Relaxed structures: RuCuAl2

One point defect at a time was put into RuCuAl2: Ru-on-Cu antisite; C interstitial. The perfect cell has 32 atoms. Its lattice was held, and the atoms relaxed.

A neutral Ru-on-Cu antisite in RuCuAl2 (P4/mmm), 32-atom cell, relaxed in PBE (VASP):
{"group": "I4/mmm", "cell": {"a": 8.68, "c": 11.446}, "sites": [["Al", "16n", 0, 0.2427, 0.1322], ["Al", "16n", 0, 0.2528, 0.3731], ["Cu", "2b", 0, 0, 0.5], ["Cu", "4c", 0, 0.5, 0], ["Cu", "8h", 0.244, 0.244, 0], ["Ru", "2a", 0, 0, 0], ["Ru", "4d", 0, 0.5, 0.25], ["Ru", "4e", 0, 0, 0.2625], ["Ru", "8f", 0.25, 0.25, 0.25]]}

A neutral C interstitial in RuCuAl2 (P4/mmm), 32-atom cell, relaxed in PBE (VASP):
{"group": "Fmm2", "cell": {"a": 12.275, "b": 12.275, "c": 11.446}, "sites": [["Al", "8c", 0, 0.1207, 0.4966], ["Al", "8c", 0, 0.126, 0.254], ["Al", "8c", 0, 0.1261, 0.7537], ["Al", "8c", 0, 0.1535, 0.0009], ["Al", "16e", 0.2477, 0.1229, 0.7547], ["Al", "16e", 0.2492, 0.1258, 0.4962], ["C", "4a", 0, 0, 0.0208], ["Cu", "8d", 0.1253, 0, 0.626], ["Cu", "8d", 0.1318, 0, 0.1286], ["Cu", "16e", 0.1315, 0.2457, 0.628], ["Ru", "8d", 0.1207, 0, 0.8816], ["Ru", "8d", 0.1261, 0, 0.3728], ["Ru", "16e", 0.1261, 0.2482, 0.374]]}
